Re4STe7 (Cm)

This crystal was modelled from Mo4STe7 (Cm; itself made from MoTe2 by substitution) by replacing Mo by Re.

VASP relaxed the cell in rev-vdW-DF2, with PBE PAW potentials (S, Te, Re), a 450 eV cutoff, Gaussian smearing of 0.1 eV.

Computing times, on virtual CPUs of a shared server
Method | k-points | One run
rev-vdW-DF2 (VASP) | 9×6×9 | 4.3 min on 12 CPUs
r2SCAN (VASP) | 9×6×9 | 10 min on 12 CPUs
One run is the wall time to compute the 12-atom cell from scratch, at fixed geometry with those k-points, plus any analysis of its bands, orbitals and charges, which differs between methods.

A machine-learned potential finds that this structure, once disturbed, distorts and gains at least 24 meV per atom. The density of states is a broadened average over interpolated bands, and can be 20% or more from the value at the Fermi level itself. The formation energy's elemental references include the S8 molecule.

Property | rev-vdW-DF2
Formation energy (eV/atom) | 0.030
Volume per atom (Å³) | 24.07
Density of states within 0.4 eV of E_F (states/eV per atom) | 0.34

It has no band gap in rev-vdW-DF2, and the states at the Fermi level are mainly Re d. In Quantum ESPRESSO, rev-vdW-DF2 gives a formation energy of 0.072 eV/atom.

In rev-vdW-DF2 it is unstable against its elements.

The crystal is monoclinic (Cm). Its primitive cell in fractional coordinates:
a, b, c = 3.316, 6.235, 14.427 Å; α, β, γ = 102.86°, 96.6°, 90°
S 0.3134 0.9947 0.6269
Re 0.3713 0.7802 0.7427
Re 0.1265 0.8333 0.253
Re 0.87 0.1622 0.7399
Re 0.6263 0.2187 0.2526
Te 0.1829 0.5194 0.3659
Te 0.4459 0.1247 0.8918
Te 0.0704 0.4045 0.1407
Te 0.6996 0.0221 0.3991
Te 0.9268 0.5894 0.8535
Te 0.8139 0.4806 0.6278
Te 0.553 0.8702 0.106